Magnetic moments of Ba2CoGa3 (Fmmm)

The starting structure is that of Eu2AuGe3 (Fmmm), with Au replaced by Co, Eu replaced by Ba, and Ge replaced by Ga.

VASP relaxed the atoms and the lattice in PBE, with PBE PAW potentials (Co, Ga_d, Ba_sv_GW), a 520 eV cutoff, Gaussian smearing of 0.1 eV and 5×5×5 k-points along the computed cell's own vectors. The spins are collinear and spin–orbit coupling is left out, so no moment has an orbital part. An atom's moment is the part within a sphere round it, so the atoms' moments needn't add up to the cell's. In a test, such moments on V to Ni lay typically 0.2 to 0.4 μB from measured ordered moments. In a test, a search of spin orders like the one below ended with antiparallel spins for three in four known antiferromagnets, and with parallel ones for seven in eight ferromagnets.

Computing times, on virtual CPUs of a shared Intel Xeon server
Method | k-points | Work | Runs | Total CPU time
PBE (VASP) | 5×5×5 | 1 cell of 12 atoms, relaxed | 11 | 13 h
A total includes any relaxation, mostly from another method's geometry, and further runs for band edges, spin states, other properties or references, whose cells and meshes can differ.

The PBE formation energy is against the pure elements, each relaxed by the same method, and has no fitted corrections. In a test on known compounds, such values lay typically 0.05 eV per atom from measured enthalpies, and over 0.18 in one case of ten. It doesn't show whether the crystal is stable against other compounds.

Property | Method and value
Net spin moment of the 12-atom cell | PBE gives 1.63 μB
Formation energy | PBE gives −0.222 eV/atom
Volume | PBE gives 27.67 Å³ per atom

In PBE the state given has parallel spins, and no gap or one of under 0.1 eV. Its spins started with sizes of 2.5 μB on Co. The crystal was first relaxed from a start with parallel spins, and two other patterns of signs were then tried at that geometry. The first state is the one given. The nearest other had antiparallel spins that cancel, and lay 3 meV per atom of Co above it. So small a difference leaves the true order open. The relaxation kept the symmetry of the atoms and their starting spins. Any distortions of under 0.02 Å were then averaged out.

The crystal is orthorhombic (Fmmm). Its 12-atom cell in extended XYZ format, in Å:
12
Lattice="0 5.0438 7.3537 4.4756 0 7.3537 4.4756 5.0438 0" pbc="T T T"
Co 4.476 5.044 9.675
Co 4.476 5.044 5.032
Ga 4.476 5.044 2.648
Ga 4.476 5.044 12.06
Ga 2.292 5.044 8.66
Ga 2.292 5.044 6.048
Ga 6.659 5.044 8.66
Ga 6.659 5.044 6.048
Ba 4.476 2.581 7.354
Ba 4.476 7.507 7.354
Ba 2.238 2.522 3.677
Ba 6.713 7.566 11.031

Spin moments in μB, in the same order of atoms:
PBE: 0.92 0.92 −0.02 −0.02 −0.02 −0.02 −0.02 −0.02 0.00 0.00 −0.01 −0.01